Tetragonal Hf5TiCr2N8 from first principles

Hf5TiCr2N8 was modelled from Ti3CrN4 (P4/mmm; itself made from TiN by substitution) by replacing 83.3% of the Ti by Hf in an ordered pattern.

VASP relaxed the cell in r2SCAN, with PBE PAW potentials (N, Ti_sv, Cr, Hf_pv), a 520 eV cutoff, Gaussian smearing of 0.1 eV. A copy was also relaxed with PBEsol (VASP).

Computing times, on virtual CPUs of a shared Intel Xeon server
Method | k-points | One run
r2SCAN (VASP) | 7×7×7 | 6.6 min on 16 CPUs
PBEsol (VASP) | 7×7×7 | 4.4 min on 8 CPUs
SCAN (VASP) | 7×7×7 | 14 min on 8 CPUs
One run is the wall time to compute the 16-atom cell from scratch, at fixed geometry with those k-points, plus any analysis of its bands, orbitals and charges, which differs between methods.

r2SCAN tends to overstate a metal's moments. Bulk Hf5TiCr2N8 was computed with parallel spins. At its relaxed geometry under PBEsol, one antiparallel start ends about 535 meV per magnetic atom higher, and no other order was tried. That test may not hold for r2SCAN, which finds much larger moments.

The crystal is tetragonal (I4/mmm). Its primitive cell in POSCAR format:
Hf5TiCr2N8
1.0
-3.139 3.139 0
3.139 3.139 0
0 -3.139 -8.8081
N Hf Ti Cr
8 5 1 2
Direct
0.8719 0.8719 0.7438
0.3711 0.3711 0.7422
0.75 0.25 0.5
0.25 0.75 0.5
0.6289 0.6289 0.2578
0.1281 0.1281 0.2562
0 0.5 0
0.5 0 0
0 0 0
0.8713 0.3713 0.7427
0.3713 0.8713 0.7427
0.6287 0.1287 0.2573
0.1287 0.6287 0.2573
0.5 0.5 0
0.7506 0.7506 0.5011
0.2494 0.2494 0.4989

Formation energy (eV/atom): r2SCAN gives −1.694, PBEsol gives −1.604
Spin moment per atom (μB): r2SCAN gives 0.38, PBEsol gives 0.32
Volume per atom (Å³): r2SCAN gives 10.85, PBEsol gives 10.59

It has no band gap in r2SCAN, and the states at the Fermi level are mainly Cr d, Hf d and Ti d. SCAN in the program VASP disagrees on the spin moment per atom, giving 0.16 μB.

At 0 K, the machine-learned potential PET-OMat-S finds no imaginary vibration in a supercell of 64 atoms.